Crystal record: MgFeZn8O10 (P1)

The starting structure is that of MgZn4O5 (P3m1), with the Mg on one of its sites replaced by Fe.

Method
VASP relaxed the atoms and the lattice in PBE+U, with PBE PAW potentials (O, Mg, Fe_pv, Zn), a 520 eV cutoff, Gaussian smearing of 0.05 eV, U = 5.3 eV on Fe d and 8×8×1 k-points along the computed cell's own vectors. r2SCAN was run once at that geometry, with no U, from the same starting spins. The spins are collinear and spin–orbit coupling is left out, so no moment has an orbital part. An atom's moment is the part within a sphere round it, so the atoms' moments needn't add up to the cell's. In a test, such moments on V to Ni lay typically 0.2 to 0.4 μB from measured ordered moments.

Computing times, on virtual CPUs of a shared server
Method | k-points | Work | Runs | Total CPU time
PBE+U (VASP) | 8×8×1 | 1 cell of 20 atoms, relaxed | 13 | 12 h
r2SCAN (VASP) | 8×8×1 | 1 cell of 20 atoms, fixed geometry | 1 | 6.4 h
A total includes any relaxation, mostly from another method's geometry, and further runs for band edges, spin states, other properties or references, whose cells and meshes can differ.

The relaxed crystal lies within 0.1 Å of the higher symmetry Cm. In a test of crystals so near a higher symmetry, about one in twenty had stopped over 1 meV per atom short of its minimum. The PBE+U formation energy is against the pure elements, each relaxed by the same method but with no U on Fe. It includes the fitted corrections of Wang et al. (2021) that the Materials Project uses: −0.687 eV for each O and −2.256 eV for each Fe. In a test on known compounds, such values lay typically 0.05 eV per atom from measured enthalpies, and over 0.18 in one case of ten. It doesn't show whether the crystal is stable against other compounds.

Results
Net spin moment of the 20-atom cell: PBE+U gives 4.00 μB, r2SCAN gives 4.14 μB
Formation energy: PBE+U gives −1.867 eV/atom
Volume: PBE+U gives 12.48 Å³ per atom

In PBE+U the state given has parallel spins, and a gap at the computed k-points. Its spins started with sizes of 5 μB on Fe. The crystal was relaxed from a start with parallel spins. No other order was tried, so the true one is left open. While the symmetry was kept, the lowest of these states had partly filled d levels and no gap. So it was relaxed again with no symmetry, which lets the d orbitals fill otherwise. That lowered it by 30 meV per atom, and gave the structure and values here. The orders weren't compared again. Any distortions of under 0.02 Å were then averaged out. The crystal started in the space group P3m1 and ended in P1. That change may belong to this one state at 0 K, and need not be seen in a sample.

Structure
The crystal is triclinic (P1). Its 20-atom cell in extended XYZ format, in Å:
20
Lattice="3.2917 -0.0004 -0.0013 -1.6462 2.8632 0.0113 -0.0107 0.0996 26.4812" pbc="T T T"
O 1.648 2.879 23.801
O 1.647 2.896 18.513
O -0.005 0.053 13.216
O -0.01 0.071 7.934
O -0.01 0.089 2.71
O 0.003 1.929 21.154
O -0.001 1.945 15.866
O -0.009 1.967 10.58
O -0.011 1.984 5.371
O 0.001 1.901 26.448
Mg -0.011 1.979 7.367
Fe -0.013 1.991 2.024
Zn 1.646 2.862 25.812
Zn 1.649 2.89 20.526
Zn 1.644 2.905 15.238
Zn -0.009 0.065 9.939
Zn -0.011 0.081 4.713
Zn 0.001 1.923 23.166
Zn 0.001 1.94 17.879
Zn -0.006 1.961 12.592

Spin moments in μB, in the same order of atoms:
PBE+U: 0.00 0.00 0.00 0.00 0.08 0.00 0.00 0.00 0.00 0.02 0.00 3.72 0.01 0.00 0.00 0.00 0.01 0.00 0.00 0.00
r2SCAN: 0.01 0.00 0.00 0.00 0.22 0.00 0.00 0.00 0.01 0.07 0.00 3.71 0.01 0.00 0.00 0.00 0.01 0.00 0.00 0.00